Crystal record: KRbNaBiF6 (F-43m)

KRbNaBiF6 was derived from Rb2LiInF6 (Fm-3m) by replacing Li by Na, then replacing 50% of the Rb by K in an ordered pattern, then replacing In by Bi.

Our DFT code relaxed the cell in HSE06, with our DFT code's soft PAW datasets, plane waves to 420 eV, Gaussian smearing of 0.02 eV. A copy was also relaxed with r2SCAN (our DFT code) and the machine-learned potential SevenNet-l3i5.

Computing times, on virtual CPUs of a shared AMD EPYC server
Method | k-points | One run
HSE06 (our DFT code) | 6×6×6 | 49 s on 4 CPUs
r2SCAN (our DFT code) | 6×6×6 | 35 s on 1 CPU
r2SCAN+D3(BJ) (GPAW) | 6×6×6 | not given
TM (VASP) | 6×6×6 | not given
N12-SX (VASP) | 3×3×3 | not given
HSE06+BSE (VASP) | 4×4×4 | not given
SevenNet-l3i5 | n/a | 1 s on 1 CPU
One run is the wall time to compute the 10-atom cell from scratch, at fixed geometry with those k-points, plus any analysis of its bands, orbitals and charges, which differs between methods. Semilocal runs correct the energies, forces and stresses of N12-SX (VASP) for a coarse k-mesh, and a single run's time leaves them out. The time of a method with +BSE in its name includes its semilocal bands and screening, but not the run whose gap it borrows.

A machine-learned potential finds that this structure, once disturbed, distorts and gains at least 17 meV per atom. Spin-orbit coupling is left out of the properties listed below, though the crystal holds Bi.

The crystal is cubic (F-43m). Its primitive cell in extended XYZ format, in Å:
10
Lattice="0 4.5167 4.5167 4.5167 0 4.5167 4.5167 4.5167 0" pbc="T T T"
Na 0 0 0
F 2.272 4.517 4.517
F 6.761 4.517 4.517
F 4.517 2.272 4.517
F 4.517 6.761 4.517
F 4.517 4.517 2.272
F 4.517 4.517 6.761
K 2.258 2.258 2.258
Rb 6.775 6.775 6.775
Bi 4.517 4.517 4.517

Band gap (eV): HSE06 gives 6.28, r2SCAN gives 5.45
Formation energy (eV/atom): HSE06 gives −2.682, r2SCAN gives −2.817, SevenNet-l3i5 gives −2.707
Volume per atom (Å³): HSE06 gives 18.43, r2SCAN gives 17.88, SevenNet-l3i5 gives 18.89
Harmonic-mean electron mass (m_e): r2SCAN gives 1.262
Harmonic-mean hole mass (m_e): r2SCAN gives 5.42
Highest TO phonon at Γ (cm⁻¹): HSE06 gives 480, r2SCAN gives 488, SevenNet-l3i5 gives 459

In HSE06 the gap is indirect. Excitons were added by the Bethe-Salpeter equation (HSE06+BSE, in VASP), on PBEsol bands moved rigidly to the gap of HSE06. In tests, such excitons' binding energies lay up to 35% above those of published calculations. The ions are held still. In a polar crystal their screening weakens the real binding, at times severalfold if it is well under 1 eV. The equation's k-mesh and limited bands can put its refractive index 5% off, or 10% near the absorption edge. HSE06's gap is often 1 to 3 eV too narrow in a wide-gap crystal, and about 1 eV in a thin film, which puts the excitons too low by as much, and an index up to 15% too high. In HSE06+BSE, the lowest direct exciton's binding energy is 1.94 eV, the lowest bright exciton's energy is 4.43 eV and the mean refractive index at 589 nm is 1.63. The binding energy counts from the smallest direct gap, and that exciton is bright.

At 0 K, HSE06 finds it unstable, with imaginary vibration at the zone centre (down to 86i cm⁻¹).